Relaxed structures: Ga3PAs2

One point defect at a time was put into Ga3PAs2: As vacancy (site 2 of 4); Ga-on-As antisite (site 2 of 4); As vacancy (site 4 of 4). The perfect cell has 24 atoms. Its lattice was held, and the atoms relaxed.

Ga3PAs2 (Pm), relaxed in PBEsol+D3(BJ) (GPAW):
{"group": "Pm", "cell": {"a": 6.817, "b": 3.943, "c": 9.641, "beta": 90.06}, "sites": [["As", "1a", 0.0015, 0, 0.7529], ["As", "1a", 0.3329, 0, 0.4167], ["As", "1a", 0.6654, 0, 0.0801], ["As", "1b", 0.8338, 0.5, 0.4173], ["Ga", "1a", 0.0066, 0, 0.0048], ["Ga", "1a", 0.3388, 0, 0.669], ["Ga", "1a", 0.6659, 0, 0.3317], ["Ga", "1b", 0.1678, 0.5, 0.3286], ["Ga", "1b", 0.4936, 0.5, 0.9954], ["Ga", "1b", 0.8276, 0.5, 0.6707], ["P", "1b", 0.168, 0.5, 0.0831], ["P", "1b", 0.498, 0.5, 0.7496]]}

Ga3PAs2 (Pm), relaxed in BEEF-vdW (VASP):
{"group": "Pm", "cell": {"a": 6.965, "b": 4.024, "c": 9.853, "beta": 90.03}, "sites": [["As", "1a", 0.0012, 0, 0.7533], ["As", "1a", 0.3336, 0, 0.4165], ["As", "1a", 0.6653, 0, 0.0799], ["As", "1b", 0.8341, 0.5, 0.4171], ["Ga", "1a", 0.0074, 0, 0.0052], ["Ga", "1a", 0.3393, 0, 0.6693], ["Ga", "1a", 0.6664, 0, 0.3315], ["Ga", "1b", 0.1684, 0.5, 0.3279], ["Ga", "1b", 0.4924, 0.5, 0.9951], ["Ga", "1b", 0.826, 0.5, 0.6711], ["P", "1b", 0.1682, 0.5, 0.0833], ["P", "1b", 0.4976, 0.5, 0.7501]]}

A neutral As vacancy (site 2 of 4) in Ga3PAs2 (Pm), 24-atom cell, relaxed in r2SCAN (VASP):
23
Lattice="-6.852 3.9577 -0.0019 6.852 3.9577 0.0019 -0.0026 3.9577 -9.6838" pbc="T T T"
Ga 0.01 4 -9.679
Ga 0.01 7.873 -9.679
P 1.153 9.894 -8.979
P 1.154 5.937 -8.881
As -2.272 7.948 -8.792
As 4.58 7.883 -8.79
Ga -5.408 5.937 -6.653
Ga 1.102 5.937 -6.507
Ga 4.659 7.761 -6.284
Ga -2.193 8.069 -6.286
As 2.284 3.988 -5.619
As -1.164 5.937 -5.607
As 2.284 7.885 -5.619
Ga 5.509 5.937 -3.599
Ga -4.597 3.968 -3.151
Ga -1.173 5.937 -3.156
Ga 2.255 3.948 -3.149
As -0.087 3.87 -2.462
As -0.087 8.003 -2.462
P -3.45 5.937 -2.403
P 3.385 5.937 -2.45
Ga -3.397 1.979 -0.016
Ga 3.402 1.979 -0.023

A neutral As vacancy (site 2 of 4) in Ga3PAs2 (Pm), 24-atom cell, relaxed in PBEsol (VASP):
23
Lattice="-6.8358 3.9519 0.0023 6.8358 3.9519 -0.0023 0.0032 3.9519 -9.6696" pbc="T T T"
Ga 0.016 3.999 -9.667
Ga 0.016 7.856 -9.667
P 1.161 9.88 -8.988
P 1.162 5.928 -8.87
As -2.256 7.942 -8.759
As 4.58 7.866 -8.762
Ga -5.366 5.928 -6.659
Ga 1.094 5.928 -6.5
Ga 4.667 7.717 -6.252
Ga -2.169 8.09 -6.25
As 2.285 3.989 -5.607
As -1.17 5.928 -5.599
As 2.285 7.867 -5.607
Ga 5.472 5.928 -3.648
Ga 2.242 3.94 -3.137
Ga -4.594 3.964 -3.135
Ga -1.166 5.928 -3.149
As -0.103 3.847 -2.467
As -0.103 8.009 -2.467
P -3.439 5.928 -2.398
P 3.374 5.928 -2.449
Ga -3.375 1.976 -0.007
Ga 3.398 1.976 -0.027

A neutral As vacancy (site 2 of 4) in Ga3PAs2 (Pm), 24-atom cell, relaxed in PBEsol+D3(BJ) (GPAW):
23
Lattice="-6.8175 3.9434 0.0038 6.8175 3.9434 -0.0038 0.0054 3.9434 -9.6415" pbc="T T T"
Ga -3.335 5.915 -9.629
P 1.159 9.859 -8.991
P 1.164 5.915 -8.847
As 4.578 7.84 -8.703
As -2.239 7.934 -8.699
Ga -5.329 5.915 -6.652
Ga 1.077 5.915 -6.474
Ga 4.683 7.651 -6.19
Ga -2.135 8.123 -6.186
As 2.284 3.986 -5.588
As -1.186 5.915 -5.589
As 2.284 7.844 -5.588
Ga 5.43 5.915 -3.727
Ga 2.222 3.927 -3.121
Ga -4.596 3.959 -3.117
Ga -1.148 5.915 -3.147
As -0.126 3.812 -2.48
As -0.126 8.018 -2.48
P -3.424 5.915 -2.39
P 3.37 5.915 -2.439
Ga 0.002 0.055 -0.012
Ga 0.002 3.888 -0.012
Ga -3.416 5.915 -0.017

A neutral As vacancy (site 2 of 4) in Ga3PAs2 (Pm), 24-atom cell, relaxed in BEEF-vdW (VASP):
23
Lattice="-6.9647 4.0243 0.0016 6.9647 4.0243 -0.0016 0.0023 4.0243 -9.8531" pbc="T T T"
Ga 0.018 4.065 -9.837
Ga 0.018 8.008 -9.837
P 1.173 10.061 -9.128
P 1.178 6.036 -9.039
As 4.652 8.018 -8.964
As -2.312 8.079 -8.962
Ga -5.543 6.036 -6.755
Ga 1.118 6.036 -6.626
Ga 4.738 7.886 -6.416
Ga -2.227 8.211 -6.414
As 2.322 4.055 -5.724
As -1.186 6.036 -5.711
As 2.322 8.018 -5.724
Ga 5.622 6.036 -3.599
Ga -4.655 4.033 -3.208
Ga 2.309 4.016 -3.21
Ga -1.187 6.036 -3.212
As -0.068 3.947 -2.491
P 3.443 6.036 -2.49
As -0.068 8.126 -2.491
P -3.499 6.036 -2.45
Ga -3.468 2.012 -0.019
Ga 3.45 2.012 -0.04

A neutral Ga-on-As antisite (site 2 of 4) in Ga3PAs2 (Pm), 24-atom cell, relaxed in r2SCAN (VASP):
24
Lattice="-6.852 3.9577 -0.0019 6.852 3.9577 0.0019 -0.0026 3.9577 -9.6838" pbc="T T T"
Ga -6.798 7.909 -9.629
Ga 0.054 7.922 -9.627
P 1.15 5.937 -8.869
As -2.3 7.901 -8.936
As 4.552 7.93 -8.935
P 1.165 9.894 -8.879
Ga 1.15 5.937 -6.499
Ga -2.287 7.917 -6.523
Ga 4.565 7.913 -6.522
Ga 1.142 9.894 -6.545
As 2.283 3.955 -5.643
As -1.14 5.937 -5.634
Ga 5.717 5.937 -5.56
As 2.283 7.918 -5.643
Ga -4.536 3.956 -3.192
Ga 2.316 3.959 -3.19
Ga -1.174 5.937 -3.164
Ga 5.655 5.937 -3.175
As 0.009 3.952 -2.367
P -3.439 5.937 -2.425
P 3.403 5.937 -2.425
As 0.009 7.921 -2.367
Ga 3.365 5.937 -0.083
Ga 3.377 1.979 -0.049

A neutral Ga-on-As antisite (site 2 of 4) in Ga3PAs2 (Pm), 24-atom cell, relaxed in PBEsol (VASP):
24
Lattice="-6.8358 3.9519 0.0023 6.8358 3.9519 -0.0023 0.0032 3.9519 -9.6696" pbc="T T T"
Ga -6.773 7.896 -9.608
Ga 0.063 7.911 -9.61
P 1.154 5.928 -8.86
As -2.291 7.889 -8.925
As 4.545 7.919 -8.927
P 1.166 9.88 -8.862
Ga 1.156 5.928 -6.496
Ga -2.27 7.913 -6.514
Ga 4.566 7.895 -6.516
Ga 1.146 9.88 -6.533
As 2.285 3.95 -5.637
As -1.132 5.928 -5.627
As 2.285 7.905 -5.637
Ga 5.714 5.928 -5.547
Ga -4.526 3.949 -3.186
Ga 2.31 3.955 -3.188
Ga -1.176 5.928 -3.16
Ga 5.637 5.928 -3.166
As 0.007 3.946 -2.363
P -3.434 5.928 -2.425
P 3.391 5.928 -2.422
As 0.007 7.909 -2.363
Ga 3.367 1.976 -0.058
Ga 3.35 5.928 -0.085

A neutral Ga-on-As antisite (site 2 of 4) in Ga3PAs2 (Pm), 24-atom cell, relaxed in PBEsol+D3(BJ) (GPAW):
24
Lattice="-6.8175 3.9434 0.0038 6.8175 3.9434 -0.0038 0.0054 3.9434 -9.6415" pbc="T T T"
Ga -6.755 7.88 -9.58
Ga 0.062 7.894 -9.584
As -2.281 7.872 -8.901
As 4.537 7.902 -8.905
P 1.153 5.915 -8.833
P 1.164 9.859 -8.836
Ga 1.154 5.915 -6.469
Ga -2.259 7.898 -6.495
Ga 4.559 7.876 -6.499
Ga 1.137 9.859 -6.504
As 2.283 3.94 -5.621
As -1.128 5.915 -5.609
As 2.283 7.89 -5.621
Ga 5.696 5.915 -5.529
Ga -4.518 3.943 -3.179
Ga 2.3 3.944 -3.183
Ga -1.167 5.915 -3.154
Ga 5.626 5.915 -3.158
As 0.008 3.939 -2.357
P -3.424 5.915 -2.419
P 3.379 5.915 -2.421
As 0.008 7.892 -2.357
Ga 3.362 1.972 -0.055
Ga 3.345 5.915 -0.082

A neutral Ga-on-As antisite (site 2 of 4) in Ga3PAs2 (Pm), 24-atom cell, relaxed in BEEF-vdW (VASP):
24
Lattice="-6.9647 4.0243 0.0016 6.9647 4.0243 -0.0016 0.0023 4.0243 -9.8531" pbc="T T T"
Ga -6.895 8.042 -9.79
Ga 0.07 8.055 -9.792
As -2.331 8.032 -9.097
As 4.633 8.065 -9.098
P 1.178 6.036 -9.024
P 1.194 10.061 -9.037
Ga 1.171 10.061 -6.67
Ga 1.178 6.036 -6.619
Ga -2.32 8.042 -6.64
Ga 4.645 8.055 -6.642
As 2.326 4.021 -5.744
As -1.151 6.036 -5.724
Ga 5.814 6.036 -5.666
As 2.326 8.052 -5.744
Ga -4.611 4.022 -3.243
Ga 2.354 4.027 -3.244
Ga -1.198 6.036 -3.202
Ga 5.733 6.036 -3.234
P -3.5 6.036 -2.465
P 3.453 6.036 -2.466
As 0.006 4.013 -2.403
As 0.006 8.06 -2.403
Ga 3.428 2.012 -0.056
Ga 3.416 6.036 -0.092

A neutral As vacancy (site 4 of 4) in Ga3PAs2 (Pm), 24-atom cell, relaxed in r2SCAN (VASP):
23
Lattice="-6.852 3.9577 -0.0019 6.852 3.9577 0.0019 -0.0026 3.9577 -9.6838" pbc="T T T"
Ga -6.822 7.915 -9.646
Ga 0.002 7.915 -9.634
P 1.149 5.934 -8.886
As 4.549 7.915 -8.912
P 1.149 9.897 -8.886
As -2.353 7.915 -8.777
Ga -2.254 3.958 -6.484
Ga 1.042 6.078 -6.542
Ga 1.042 9.753 -6.542
Ga -2.658 7.915 -6.206
As 5.661 5.909 -5.614
As -1.191 5.964 -5.616
As 2.322 7.915 -5.607
Ga 2.5 3.958 -3.561
Ga -1.117 2.037 -3.154
Ga -1.117 5.878 -3.154
Ga -4.479 3.958 -3.143
As 0.204 3.958 -2.457
P -3.383 5.946 -2.451
P 3.469 5.927 -2.449
As 0.036 7.915 -2.397
Ga -3.458 5.926 -0.062
Ga 3.394 5.947 -0.06

A neutral As vacancy (site 4 of 4) in Ga3PAs2 (Pm), 24-atom cell, relaxed in PBEsol (VASP):
23
Lattice="-6.8358 3.9519 0.0023 6.8358 3.9519 -0.0023 0.0032 3.9519 -9.6696" pbc="T T T"
Ga -6.799 7.904 -9.63
Ga 0.009 7.904 -9.606
P 1.154 5.922 -8.873
As 4.541 7.904 -8.907
P 1.154 9.886 -8.873
As -2.344 7.904 -8.752
Ga -2.237 3.952 -6.476
Ga 1.054 6.053 -6.528
Ga 1.054 9.754 -6.528
Ga -2.685 7.904 -6.188
As 5.646 5.891 -5.611
As -1.189 5.965 -5.608
As 2.327 7.904 -5.599
Ga 2.498 3.952 -3.573
Ga -1.113 2.039 -3.147
Ga -4.463 3.952 -3.136
Ga -1.113 5.865 -3.147
P -3.376 5.942 -2.451
P 3.46 5.914 -2.453
As 0.218 3.952 -2.448
As 0.037 7.904 -2.397
Ga -3.452 5.914 -0.065
Ga 3.384 5.941 -0.067

A neutral As vacancy (site 4 of 4) in Ga3PAs2 (Pm), 24-atom cell, relaxed in PBEsol+D3(BJ) (GPAW):
23
Lattice="-6.8175 3.9434 0.0038 6.8175 3.9434 -0.0038 0.0054 3.9434 -9.6415" pbc="T T T"
Ga -6.783 7.887 -9.603
Ga 0.014 7.887 -9.562
As 4.531 7.887 -8.878
P 1.156 5.903 -8.832
P 1.156 9.871 -8.832
As -2.339 7.887 -8.735
Ga 1.086 5.99 -6.471
Ga 1.086 9.784 -6.471
Ga -2.224 3.943 -6.446
Ga -2.688 7.887 -6.185
As 5.635 5.868 -5.598
As -1.182 5.962 -5.594
As 2.322 7.887 -5.582
Ga 2.469 3.943 -3.619
Ga -1.111 2.037 -3.14
Ga -4.458 3.943 -3.129
Ga -1.111 5.85 -3.14
P -3.381 5.945 -2.46
P 3.437 5.885 -2.464
As 0.224 3.943 -2.435
As 0.031 7.887 -2.393
Ga -3.445 5.909 -0.071
Ga 3.373 5.921 -0.075

A neutral As vacancy (site 4 of 4) in Ga3PAs2 (Pm), 24-atom cell, relaxed in BEEF-vdW (VASP):
23
Lattice="-6.9647 4.0243 0.0016 6.9647 4.0243 -0.0016 0.0023 4.0243 -9.8531" pbc="T T T"
Ga -6.921 8.049 -9.809
Ga 0.025 8.049 -9.789
As 4.632 8.049 -9.075
P 1.182 6.029 -9.037
As -2.375 8.049 -8.958
P 1.182 10.068 -9.037
Ga -2.281 4.024 -6.599
Ga 1.086 6.15 -6.647
Ga 1.086 9.947 -6.647
Ga -2.674 8.049 -6.366
As 5.765 6.011 -5.713
As -1.199 6.062 -5.711
As 2.37 8.049 -5.705
Ga 2.501 4.024 -3.621
Ga -1.156 2.07 -3.197
Ga -4.55 4.024 -3.19
Ga -1.156 5.979 -3.197
As 0.18 4.024 -2.48
P 3.509 6.022 -2.493
P -3.456 6.05 -2.492
As 0.032 8.049 -2.436
Ga -3.517 6.028 -0.071
Ga 3.448 6.045 -0.073
